Relaxed structures: CaHgBr2

Films of CaHgBr2 with (11-20) faces were cut to different thicknesses. Each has the bulk's composition, and bare surfaces. Indices refer to the conventional cell of the ordered crystal (R-3m). The in-plane lattice was held at the bulk's, and all atoms relaxed.

CaHgBr2 (R-3m), relaxed in PBEsol (our DFT code):
{"group": "R-3m", "cell": {"a": 4.15, "c": 28.122}, "sites": [["Br", "6c", 0, 0, 0.2772], ["Ca", "3a", 0, 0, 0], ["Hg", "3b", 0, 0, 0.5]]}

The (11-20) surface of CaHgBr2 (R-3m), 6.2 Å film, relaxed in PBEsol (our DFT code):
12
Lattice="9.6753 0.0001 0 -1.7805 6.9647 0 0 0 17.1504" pbc="T T F"
Br 1.073 1.611 6.433
Br 6.822 5.353 6.433
Ca -0.89 3.482 6.642
Hg 4.838 0 7.01
Ca 0 0 8.575
Br 7.485 1.923 8.575
Hg 3.947 3.482 8.575
Br 0.41 5.041 8.575
Hg 4.838 0 10.141
Ca -0.89 3.482 10.508
Br 1.073 1.611 10.717
Br 6.822 5.353 10.717

The (11-20) surface of CaHgBr2 (R-3m), 6.2 Å film, relaxed in r2SCAN (VASP):
12
Lattice="9.851 0.0061 0 -1.8085 7.0745 0 0 0 17.1504" pbc="T T F"
Br 1.076 1.643 6.41
Br 6.967 5.438 6.41
Ca -0.904 3.537 6.617
Hg 4.926 0.003 6.932
Ca 0 0 8.575
Br 7.644 1.954 8.575
Hg 4.021 3.54 8.575
Br 0.398 5.126 8.575
Hg 4.926 0.003 10.218
Ca -0.904 3.537 10.533
Br 1.076 1.643 10.741
Br 6.967 5.438 10.741

The (11-20) surface of CaHgBr2 (R-3m), 10.4 Å film, relaxed in PBEsol (our DFT code):
20
Lattice="9.6753 0.0001 0 -1.7805 6.9647 0 0 0 21.3008" pbc="T T F"
Br 1.088 1.635 6.374
Br 6.807 5.33 6.374
Ca -0.89 3.482 6.67
Hg 4.838 0 7.495
Ca 0 0 8.433
Br 7.523 1.929 8.605
Br 0.372 5.036 8.605
Hg 3.947 3.482 9.001
Hg 4.838 0 10.65
Br 1.172 1.501 10.65
Ca -0.89 3.482 10.65
Br 6.722 5.464 10.65
Hg 3.947 3.482 12.3
Br 7.523 1.929 12.696
Br 0.372 5.036 12.696
Ca 0 0 12.868
Hg 4.838 0 13.806
Ca -0.89 3.482 14.631
Br 1.088 1.635 14.926
Br 6.807 5.33 14.926

The (11-20) surface of CaHgBr2 (R-3m), 10.4 Å film, relaxed in r2SCAN (VASP):
20
Lattice="9.851 0.0061 0 -1.8085 7.0745 0 0 0 21.3008" pbc="T T F"
Br 1.092 1.665 6.323
Br 6.95 5.416 6.323
Ca -0.904 3.537 6.614
Hg 4.926 0.003 7.294
Ca 0 0 8.404
Br 7.683 1.964 8.576
Br 0.36 5.116 8.576
Hg 4.021 3.54 8.91
Hg 4.926 0.003 10.65
Br 1.172 1.527 10.65
Ca -0.904 3.537 10.65
Br 6.871 5.554 10.65
Hg 4.021 3.54 12.391
Br 7.683 1.964 12.725
Br 0.36 5.116 12.725
Ca 0 0 12.897
Hg 4.926 0.003 14.007
Ca -0.904 3.537 14.687
Br 1.092 1.665 14.977
Br 6.95 5.416 14.977

The (11-20) surface of CaHgBr2 (R-3m), 14.5 Å film, relaxed in PBEsol (our DFT code):
28
Lattice="9.6753 0.0001 0 -1.7805 6.9647 0 0 0 25.4512" pbc="T T F"
Br 1.081 1.635 6.331
Br 6.814 5.33 6.331
Ca -0.89 3.482 6.659
Hg 4.838 0 8.003
Ca 0 0 8.383
Br 7.543 1.939 8.606
Br 0.352 5.026 8.606
Hg 3.947 3.482 9.388
Br 1.19 1.511 10.6
Br 6.705 5.454 10.6
Ca -0.89 3.482 10.671
Hg 4.838 0 11.145
Ca 0 0 12.726
Br 7.548 1.94 12.726
Hg 3.947 3.482 12.726
Br 0.347 5.025 12.726
Hg 4.838 0 14.306
Ca -0.89 3.482 14.78
Br 1.19 1.511 14.851
Br 6.705 5.454 14.851
Hg 3.947 3.482 16.064
Br 7.543 1.939 16.845
Br 0.352 5.026 16.845
Ca 0 0 17.068
Hg 4.838 0 17.448
Ca -0.89 3.482 18.792
Br 1.081 1.635 19.12
Br 6.814 5.33 19.12

The (11-20) surface of CaHgBr2 (R-3m), 14.5 Å film, relaxed in r2SCAN (VASP):
28
Lattice="9.851 0.0061 0 -1.8085 7.0745 0 0 0 25.4512" pbc="T T F"
Br 1.089 1.668 6.269
Br 6.953 5.413 6.269
Ca -0.904 3.537 6.59
Hg 4.926 0.003 7.585
Ca 0 0 8.34
Br 7.696 1.969 8.56
Br 0.346 5.112 8.56
Hg 4.021 3.54 9.139
Br 1.192 1.539 10.576
Ca -0.904 3.537 10.647
Br 6.85 5.541 10.576
Hg 4.926 0.003 10.963
Ca 0 0 12.726
Br 7.709 1.976 12.726
Hg 4.021 3.54 12.726
Br 0.333 5.104 12.726
Hg 4.926 0.003 14.488
Ca -0.904 3.537 14.804
Br 1.192 1.539 14.875
Br 6.85 5.541 14.875
Hg 4.021 3.54 16.312
Br 7.696 1.969 16.892
Br 0.346 5.112 16.892
Ca 0 0 17.112
Hg 4.926 0.003 17.866
Ca -0.904 3.537 18.861
Br 1.089 1.668 19.182
Br 6.953 5.413 19.182

The (11-20) surface of CaHgBr2 (R-3m), 18.7 Å film, relaxed in PBEsol (our DFT code):
36
Lattice="9.6753 0.0001 0 -1.7805 6.9647 0 0 0 29.6016" pbc="T T F"
Br 1.083 1.634 6.28
Br 6.812 5.331 6.28
Ca -0.89 3.482 6.605
Ca 0 0 8.338
Hg 4.838 0 8.624
Br 7.553 1.947 8.558
Br 0.342 5.018 8.558
Hg 3.947 3.482 9.126
Br 1.193 1.51 10.559
Ca -0.89 3.482 10.644
Br 6.702 5.454 10.559
Hg 4.838 0 11.723
Hg 3.947 3.482 12.439
Ca 0 0 12.687
Br 7.568 1.949 12.723
Br 0.327 5.016 12.723
Hg 4.838 0 14.801
Br 1.228 1.536 14.801
Ca -0.89 3.482 14.801
Br 6.667 5.429 14.801
Ca 0 0 16.915
Br 7.568 1.949 16.878
Br 0.327 5.016 16.878
Hg 3.947 3.482 17.163
Hg 4.838 0 17.879
Br 1.193 1.51 19.043
Ca -0.89 3.482 18.958
Br 6.702 5.454 19.043
Hg 3.947 3.482 20.475
Hg 4.838 0 20.977
Br 7.553 1.947 21.044
Br 0.342 5.018 21.044
Ca 0 0 21.264
Ca -0.89 3.482 22.996
Br 1.083 1.634 23.321
Br 6.812 5.331 23.321
